Relaxed structures: Pt3SSe3Te2

Biaxial strain was applied to Pt3SSe3Te2 in the (0001) plane. Positive strain is tensile. The atoms and the rest of the lattice relaxed, so that the only stress is the imposed one.

Pt3SSe3Te2 (P3m1), +0.5% biaxial strain in the (0001) plane, relaxed in PBE+D3(BJ) (VASP):
{"group": "P3m1", "cell": {"a": 3.863, "c": 14.521}, "sites": [["Pt", "1a", 0, 0, 0.3546], ["Pt", "1a", 0, 0, 0.6625], ["Pt", "1a", 0, 0, 0.9857], ["S", "1b", "1/3", "2/3", 0.4337], ["Se", "1b", "1/3", "2/3", 0.7468], ["Se", "1c", "2/3", "1/3", 0.5779], ["Se", "1c", "2/3", "1/3", 0.897], ["Te", "1b", "1/3", "2/3", 0.0824], ["Te", "1c", "2/3", "1/3", 0.2593]]}

Pt3SSe3Te2 (P3m1), +1% biaxial strain in the (0001) plane, relaxed in PBE+D3(BJ) (VASP):
{"group": "P3m1", "cell": {"a": 3.882, "c": 14.421}, "sites": [["Pt", "1a", 0, 0, 0.3542], ["Pt", "1a", 0, 0, 0.6626], ["Pt", "1a", 0, 0, 0.9861], ["S", "1b", "1/3", "2/3", 0.4333], ["Se", "1b", "1/3", "2/3", 0.7467], ["Se", "1c", "2/3", "1/3", 0.5781], ["Se", "1c", "2/3", "1/3", 0.8974], ["Te", "1b", "1/3", "2/3", 0.0826], ["Te", "1c", "2/3", "1/3", 0.2591]]}

Pt3SSe3Te2 (P3m1), +1.5% biaxial strain in the (0001) plane, relaxed in PBE+D3(BJ) (VASP):
{"group": "P3m1", "cell": {"a": 3.901, "c": 14.326}, "sites": [["Pt", "1a", 0, 0, 0.3538], ["Pt", "1a", 0, 0, 0.6626], ["Pt", "1a", 0, 0, 0.9865], ["S", "1b", "1/3", "2/3", 0.4329], ["Se", "1b", "1/3", "2/3", 0.7466], ["Se", "1c", "2/3", "1/3", 0.5782], ["Se", "1c", "2/3", "1/3", 0.8977], ["Te", "1b", "1/3", "2/3", 0.0827], ["Te", "1c", "2/3", "1/3", 0.259]]}

Pt3SSe3Te2 (P3m1), +1.5% biaxial strain in the (0001) plane, other dimensions held, relaxed in PBE+D3(BJ) (VASP):
{"group": "P3m1", "cell": {"a": 3.901, "c": 14.624}, "sites": [["Pt", "1a", 0, 0, 0.3541], ["Pt", "1a", 0, 0, 0.6626], ["Pt", "1a", 0, 0, 0.9861], ["S", "1b", "1/3", "2/3", 0.432], ["Se", "1b", "1/3", "2/3", 0.7455], ["Se", "1c", "2/3", "1/3", 0.5794], ["Se", "1c", "2/3", "1/3", 0.8987], ["Te", "1b", "1/3", "2/3", 0.081], ["Te", "1c", "2/3", "1/3", 0.2605]]}
